Relaxed structures: TaW

The amount of Fe in TaW was varied, by putting it in place of one W atom in cells of 32, 16 and 8 atoms. In each cell the atoms and the lattice relaxed.

TaW (Cmmm), relaxed in PBE (CP2K):
{"group": "Cmmm", "cell": {"a": 3.234, "b": 4.606, "c": 4.545}, "sites": [["Ta", "2c", 0, 0.5, 0.5], ["W", "2a", 0, 0, 0]]}

Fe substituting for W in TaW (Cmmm), 6.25% Fe, relaxed in PBEsol (VASP):
{"group": "Immm", "cell": {"a": 8.978, "b": 9.129, "c": 12.782}, "sites": [["Fe", "2a", 0, 0, 0], ["Ta", "8k", 0.25, 0.25, 0.25], ["Ta", "8m", 0.2461, 0, 0.1232], ["Ta", "8m", 0.2493, 0.5, 0.1256], ["Ta", "8n", 0.249, 0.2496, 0], ["W", "2b", 0, 0.5, 0.5], ["W", "2c", 0, 0, 0.5], ["W", "2d", 0, 0.5, 0], ["W", "4i", 0, 0, 0.2488], ["W", "4j", 0, 0.5, 0.2508], ["W", "8l", 0, 0.2488, 0.1243], ["W", "8l", 0, 0.251, 0.3748]]}

Fe substituting for W in TaW (Cmmm), 12.5% Fe, relaxed in PBEsol (VASP):
{"group": "Fmmm", "cell": {"a": 8.947, "b": 9.101, "c": 12.751}, "sites": [["Fe", "4a", 0, 0, 0], ["Ta", "8e", 0.25, 0.25, 0], ["Ta", "8f", 0.25, 0.25, 0.25], ["Ta", "16n", 0.2469, 0, 0.1237], ["W", "4b", 0, 0, 0.5], ["W", "8i", 0, 0, 0.2489], ["W", "16m", 0, 0.2499, 0.1246]]}

Fe substituting for W in TaW (Cmmm), 25% Fe, spin-polarized, relaxed in PBEsol (VASP):
8
Lattice="-3.1749 -4.4456 0 3.1749 -4.4456 0 -3.1749 0 4.5194" pbc="T T T"
W 0 -4.446 0
Ta -1.587 -2.223 0
Ta 1.587 -2.223 0
Fe 0 0 0
W -1.587 -4.446 2.26
Ta -3.175 -2.223 2.26
Ta 0 -2.223 2.26
W -1.587 0 2.26

Fe substituting for W in TaW (Cmmm), 25% Fe, spin-polarized, relaxed in r2SCAN (GPAW) (doubtful):
8
Lattice="-3.2099 -4.47 0 3.2099 -4.47 0 -3.2099 0 4.5857" pbc="T T T"
W 0 -4.47 0
Ta -1.605 -2.235 0
Ta 1.605 -2.235 0
Fe 0 0 0
W -1.605 -4.47 2.293
Ta -3.21 -2.235 2.293
Ta 0 -2.235 2.293
W -1.605 0 2.293

Fe substituting for W in TaW (Cmmm), 25% Fe, spin-polarized, relaxed in PBE (CP2K):
8
Lattice="-3.2072 -4.4806 0 3.2072 -4.4806 0 -3.2072 0 4.5686" pbc="T T T"
W 0 -4.481 0
Ta -1.604 -2.24 0
Ta 1.604 -2.24 0
Fe 0 0 0
W -1.604 -4.481 2.284
Ta -3.207 -2.24 2.284
Ta 0 -2.24 2.284
W -1.604 0 2.284
